Relaxed structures: Ta7Nb

In Ta7Nb, one Ta atom in 28 (next to 8 Ta) was replaced by Sc or Ti. All runs used one cell of 32 atoms, in which the atoms and the lattice relaxed.

Ta7Nb (Im-3m), relaxed in r2SCAN (VASP):
{"group": "Im-3m", "cell": {"a": 6.62}, "sites": [["Nb", "2a", 0, 0, 0], ["Ta", "6b", 0, 0, 0.5], ["Ta", "8c", 0.25, 0.25, 0.25]]}

Sc substituting for Ta (next to 8 Ta) in Ta7Nb (Im-3m), 1 in 28, relaxed in PBE (VASP):
{"group": "I4/mmm", "cell": {"a": 9.404, "c": 13.288}, "sites": [["Nb", "4c", 0, 0.5, 0], ["Nb", "4e", 0, 0, 0.2493], ["Sc", "2a", 0, 0, 0], ["Ta", "2b", 0, 0, 0.5], ["Ta", "4d", 0, 0.5, 0.25], ["Ta", "8f", 0.25, 0.25, 0.25], ["Ta", "8h", 0.2495, 0.2495, 0.5], ["Ta", "16n", 0, 0.2494, 0.3747], ["Ta", "16n", 0, 0.2553, 0.1268]]}

Sc substituting for Ta (next to 8 Ta) in Ta7Nb (Im-3m), 1 in 28, relaxed in r2SCAN (VASP):
{"group": "I4/mmm", "cell": {"a": 9.381, "c": 13.259}, "sites": [["Nb", "4c", 0, 0.5, 0], ["Nb", "4e", 0, 0, 0.2488], ["Sc", "2a", 0, 0, 0], ["Ta", "2b", 0, 0, 0.5], ["Ta", "4d", 0, 0.5, 0.25], ["Ta", "8f", 0.25, 0.25, 0.25], ["Ta", "8h", 0.249, 0.249, 0.5], ["Ta", "16n", 0, 0.2492, 0.3745], ["Ta", "16n", 0, 0.2557, 0.1268]]}

Ti substituting for Ta (next to 8 Ta) in Ta7Nb (Im-3m), 1 in 28, relaxed in PBE (VASP):
{"group": "I4/mmm", "cell": {"a": 9.379, "c": 13.258}, "sites": [["Nb", "4c", 0, 0.5, 0], ["Nb", "4e", 0, 0, 0.249], ["Ta", "2b", 0, 0, 0.5], ["Ta", "4d", 0, 0.5, 0.25], ["Ta", "8f", 0.25, 0.25, 0.25], ["Ta", "8h", 0.2491, 0.2491, 0], ["Ta", "16n", 0, 0.2501, 0.125], ["Ta", "16n", 0, 0.2502, 0.3749], ["Ti", "2a", 0, 0, 0]]}

Ti substituting for Ta (next to 8 Ta) in Ta7Nb (Im-3m), 1 in 28, relaxed in r2SCAN (VASP):
{"group": "I4/mmm", "cell": {"a": 9.355, "c": 13.231}, "sites": [["Nb", "4c", 0, 0.5, 0], ["Nb", "4e", 0, 0, 0.2511], ["Ta", "2a", 0, 0, 0], ["Ta", "4d", 0, 0.5, 0.25], ["Ta", "8f", 0.25, 0.25, 0.25], ["Ta", "8h", 0.249, 0.249, 0.5], ["Ta", "16n", 0, 0.2501, 0.125], ["Ta", "16n", 0, 0.2503, 0.3748], ["Ti", "2b", 0, 0, 0.5]]}
